Relaxed structures: MgMnN2

The amount of Li in MgMnN2 was varied, by putting it in place of one Mg atom in cells of 32 and 16 atoms. In each cell the atoms and the lattice relaxed.

Li substituting for Mg in MgMnN2 (I-42d), 25% Li, relaxed in PBEsol (VASP) (doubtful):
16
Lattice="-2.2592 2.2595 4.2579 2.2592 -2.2595 4.2579 4.5185 4.5191 0" pbc="T T T"
N 3.158 3.409 1.047
N 1.44 1.147 1.08
Mn 2.259 0 2.132
Li 0 2.26 2.132
N 1.13 -0.88 3.196
N 3.389 0.881 3.196
N 1.136 3.683 3.196
N 3.382 5.356 3.196
Mg 2.208 2.225 4.257
Mg -2.208 2.294 4.257
Mn 0.007 4.521 4.257
Mn 4.512 4.517 4.257
N 0.82 1.113 5.338
N 3.62 3.37 5.305
Mn 4.518 2.26 6.382
Mg 2.259 4.519 6.383
